Ag2CdGeSeSTe2 (Cm)

This crystal was derived from Cu2CdGeSe2Te2 (Fmm2) by replacing 50% of the Se by S in an ordered pattern, then replacing Cu by Ag.

How was it computed?
Our DFT code relaxed the cell in r2SCAN, with our DFT code's soft PAW datasets, plane waves to 500 eV, Gaussian smearing of 0.1 eV. That geometry also served for the hybrid HSE06 (VASP). A copy was also relaxed with PBEsol (our DFT code).

Computing times, on virtual CPUs of a shared AMD EPYC server
Method | k-points | One run
r2SCAN (our DFT code) | 7×7×7 | 4 min on 1 CPU
PBEsol (our DFT code) | 7×7×7 | 2.4 min on 1 CPU
HSE06 (VASP) | 4×4×4 | not given
HSEsol (VASP) | 4×4×4 | not given
One run is the wall time to compute the 8-atom cell from scratch, at fixed geometry with those k-points, plus any analysis of its bands, orbitals and charges, which differs between methods.

Spin-orbit coupling is left out of the properties listed below, though the crystal holds Te. The formation energy's elemental references include the S8 molecule. The density of states is a broadened average over interpolated bands, and can be 20% or more from the value at the Fermi level itself.

Where are the atoms?
data_Ag2CdGeSeSTe2
_symmetry_space_group_name_H-M 'Cm'
_symmetry_Int_Tables_number 8
_cell_length_a 8.429
_cell_length_b 8.771
_cell_length_c 7.41
_cell_angle_alpha 90
_cell_angle_beta 124.34
_cell_angle_gamma 90
loop_
_atom_site_label
_atom_site_fract_x
_atom_site_fract_y
_atom_site_fract_z
Ag1 0.2497 0.2635 0.0123
Ge1 0.7377 0 0.4596
S1 0.8492 0 0.2432
Se1 0.3907 0 0.2201
Cd1 0.2295 0 0.4536
Te1 0.3552 0.2654 0.7164

What does the calculation predict?
Property | Method and value
Band gap (eV) | r2SCAN gives 0.06, HSE06 gives 0.53, PBEsol gives 0.00
Formation energy (eV/atom) | r2SCAN gives −0.285, PBEsol gives −0.182
Volume per atom (Å³) | r2SCAN gives 28.27, PBEsol gives 27.37
Bulk modulus (GPa) | PBEsol gives 50
Density of states at E_F (states/eV per atom) | PBEsol gives 0.07
Shear modulus (GPa) | PBEsol gives 14

What is known of its stability?
At 0 K, r2SCAN finds no imaginary vibration at the zone centre.